Relaxed structures: Sn2Pb3Si3

Hydrostatic pressure was applied to Sn2Pb3Si3. The atoms and the lattice relaxed at each pressure.

Sn2Pb3Si3 (Pm), relaxed in PBE (our DFT code):
{"group": "Pm", "cell": {"a": 7.63, "b": 3.978, "c": 8.391, "beta": 90.14}, "sites": [["Pb", "1a", 0.5935, 0, 0.8732], ["Pb", "1b", 0.4323, 0.5, 0.6189], ["Pb", "1b", 0.8984, 0.5, 0.3491], ["Si", "1a", 0.4442, 0, 0.1746], ["Si", "1a", 0.9509, 0, 0.8577], ["Si", "1b", 0.5367, 0.5, 0.3035], ["Sn", "1a", 0.0963, 0, 0.1399], ["Sn", "1b", 0.0476, 0.5, 0.6831]]}

Sn2Pb3Si3 (Pm), relaxed in LDA (SIESTA):
{"group": "Pm", "cell": {"a": 7.385, "b": 4.035, "c": 8.035, "beta": 90.1}, "sites": [["Pb", "1a", 0.5898, 0, 0.8712], ["Pb", "1b", 0.4352, 0.5, 0.627], ["Pb", "1b", 0.9048, 0.5, 0.3406], ["Si", "1a", 0.4415, 0, 0.1782], ["Si", "1a", 0.9508, 0, 0.853], ["Si", "1b", 0.5412, 0.5, 0.3051], ["Sn", "1a", 0.0897, 0, 0.1466], ["Sn", "1b", 0.0469, 0.5, 0.6782]]}

Sn2Pb3Si3 (Pm), at 1.5 GPa, relaxed in PBE (our DFT code):
{"group": "Pm", "cell": {"a": 7.517, "b": 3.926, "c": 8.32, "beta": 90.07}, "sites": [["Pb", "1a", 0.5911, 0, 0.8741], ["Pb", "1b", 0.4347, 0.5, 0.6181], ["Pb", "1b", 0.8992, 0.5, 0.3504], ["Si", "1a", 0.4435, 0, 0.1747], ["Si", "1a", 0.9494, 0, 0.8576], ["Si", "1b", 0.5377, 0.5, 0.3033], ["Sn", "1a", 0.0953, 0, 0.1395], ["Sn", "1b", 0.049, 0.5, 0.6823]]}

Sn2Pb3Si3 (Pm), at 1.5 GPa, relaxed in LDA (SIESTA):
{"group": "Pm", "cell": {"a": 7.306, "b": 3.984, "c": 7.986, "beta": 90.07}, "sites": [["Pb", "1a", 0.5883, 0, 0.8725], ["Pb", "1b", 0.4367, 0.5, 0.6258], ["Pb", "1b", 0.9051, 0.5, 0.3417], ["Si", "1a", 0.4409, 0, 0.1786], ["Si", "1a", 0.9499, 0, 0.853], ["Si", "1b", 0.5419, 0.5, 0.3049], ["Sn", "1a", 0.0893, 0, 0.1457], ["Sn", "1b", 0.0479, 0.5, 0.6778]]}

Sn2Pb3Si3 (Pm), at 3 GPa, relaxed in PBE (our DFT code):
{"group": "Pm", "cell": {"a": 7.407, "b": 3.878, "c": 8.278, "beta": 90.05}, "sites": [["Pb", "1a", 0.5866, 0, 0.8746], ["Pb", "1b", 0.4384, 0.5, 0.6155], ["Pb", "1b", 0.9014, 0.5, 0.3536], ["Si", "1a", 0.4422, 0, 0.1746], ["Si", "1a", 0.9465, 0, 0.8578], ["Si", "1b", 0.54, 0.5, 0.3016], ["Sn", "1a", 0.093, 0, 0.1388], ["Sn", "1b", 0.0519, 0.5, 0.6836]]}

Sn2Pb3Si3 (Pm), at 3 GPa, relaxed in LDA (SIESTA):
{"group": "Pm", "cell": {"a": 7.237, "b": 3.934, "c": 7.953, "beta": 90.05}, "sites": [["Pb", "1a", 0.5866, 0, 0.8735], ["Pb", "1b", 0.4382, 0.5, 0.6241], ["Pb", "1b", 0.9056, 0.5, 0.3437], ["Si", "1a", 0.4403, 0, 0.1787], ["Si", "1a", 0.9485, 0, 0.8533], ["Si", "1b", 0.5427, 0.5, 0.3043], ["Sn", "1a", 0.0889, 0, 0.1446], ["Sn", "1b", 0.0491, 0.5, 0.6778]]}
